Crystal record: Rh3S8 (R-3)

Rh3S8 was derived from Ir3S8 (R-3) by replacing Ir by Rh.

How was it computed?
r2SCAN: meta-GGA DFT (VASP), gave the structure
HSE06: hybrid DFT (VASP), at the r2SCAN geometry
PBEsol: plane-wave DFT (VASP), relaxed for itself
PET-MAD-S 1.6: machine-learned potential, relaxed for itself

Computing times, on virtual CPUs of a shared Intel Xeon server
Method | k-points | One run
r2SCAN (VASP) | 6×6×6 | not given
r2SCAN (GPAW) | 6×6×6 | 2.3 min on 6 CPUs
PBEsol (VASP) | 6×6×6 | not given
TASK (VASP) | 6×6×6 | not given
HSE06 (VASP) | 6×6×6 | not given
PET-MAD-S 1.6 | n/a | under 1 s on 1 CPU
PBEsol+DMFT (w2dynamics) | 6×6×6 | not given
One run is the wall time to compute the 11-atom cell from scratch, at fixed geometry with those k-points, plus any analysis of its bands, orbitals and charges, which differs between methods. HSE06 (VASP) takes its exact exchange from every second k-point along each axis. DMFT's k-points and times are for primitive cells, which can have fewer atoms, and one run covers its bands and all the iterations of its loop.

The formation energy's elemental references include the S8 molecule. HSE06 tends to make a metal's bands too wide and its moments too large, so a GGA is often nearer to measurement. The density of states is a broadened average over interpolated bands, and can be 20% or more from the value at the Fermi level itself.

Where are the atoms?
data_Rh3S8
_symmetry_space_group_name_H-M 'R-3'
_symmetry_Int_Tables_number 148
_cell_length_a 8.078
_cell_length_b 8.078
_cell_length_c 9.745
_cell_angle_alpha 90
_cell_angle_beta 90
_cell_angle_gamma 120
loop_
_atom_site_label
_atom_site_fract_x
_atom_site_fract_y
_atom_site_fract_z
S1 0 0 0.1109
S2 0.068 0.4285 0.036
Rh1 0 0.5 0.5

What does the calculation predict?
Property | Method and value
Formation energy (eV/atom) | r2SCAN gives −0.510, PBEsol gives −0.512, PET-MAD-S 1.6 gives −0.542
Volume per atom (Å³) | r2SCAN gives 16.69, PBEsol gives 16.08, PET-MAD-S 1.6 gives 16.64
Bulk modulus (GPa) | PET-MAD-S 1.6 gives 96
Density of states within 0.4 eV of E_F (states/eV per atom) | r2SCAN gives 0.34, HSE06 gives 0.25, PBEsol gives 0.36

It has no band gap in r2SCAN, and the states at the Fermi level are mainly Rh d and S p. It has none in HSE06 either. Dynamical mean-field theory (PBEsol+DMFT in w2dynamics; U = 4.5 eV and J = 0.67 eV on Rh d; a static U of 3 eV on S p) describes the paramagnet at 600 K. Such results depend on U and J, and some true Mott insulators stay metals. The paramagnet is a Fermi liquid. It has a mass enhancement of 1.2 and no large unscreened d moment.

What is known of its stability?
At 0 K, PET-MAD-S 1.6 finds no imaginary vibration at the zone centre.